Relaxed structures: Fe2Ga3Al3

One point defect at a time was put into Fe2Ga3Al3: Al vacancy (site 2 of 3); Ga vacancy (site 1 of 3). The perfect cell has 32 atoms. Its lattice was held, and the atoms relaxed.

A neutral Ga vacancy (site 1 of 3) in Fe2Ga3Al3 (P2/m), 32-atom cell, spin-polarized, relaxed in PBE (GPAW):
31
Lattice="0 -6.2546 -6.2852 0 6.2976 -6.2854 6.481 -6.2761 0.0001" pbc="T T T"
Al 3.25 -3.079 -12.526
Ga 1.523 -0.845 -11.704
Al 4.985 -4.079 -10.418
Ga 6.456 -6.244 -9.425
Ga 3.11 -6.116 -9.329
Fe 0.006 -4.058 -8.466
Al 1.504 -2.109 -8.478
Fe 0.041 2.205 -8.458
Al 4.94 -8.412 -8.417
Al 4.983 -2.137 -8.433
Ga 4.806 -5.196 -7.298
Fe 3.241 -0.974 -7.281
Ga 1.733 1.021 -7.257
Fe 3.274 -7.143 -7.144
Al 3.034 -3.232 -6.454
Al 0.049 -3.148 -6.277
Al 6.476 -3.125 -6.286
Fe 3.276 -5.404 -5.389
Ga 4.887 -7.279 -5.283
Ga 1.738 -0.987 -5.304
Ga 4.698 -1.036 -5.298
Fe 3.242 1.007 -5.282
Al 1.576 -4.127 -4.149
Al 4.939 -4.107 -4.144
Fe 0.06 -2.175 -4.099
Fe 6.44 -2.15 -4.129
Al 1.516 2.205 -4.135
Ga 3.269 -6.294 -3.153
Ga 0.066 0.004 -3.087
Al 1.577 -2.145 -2.126
Ga 4.825 -5.294 -0.933
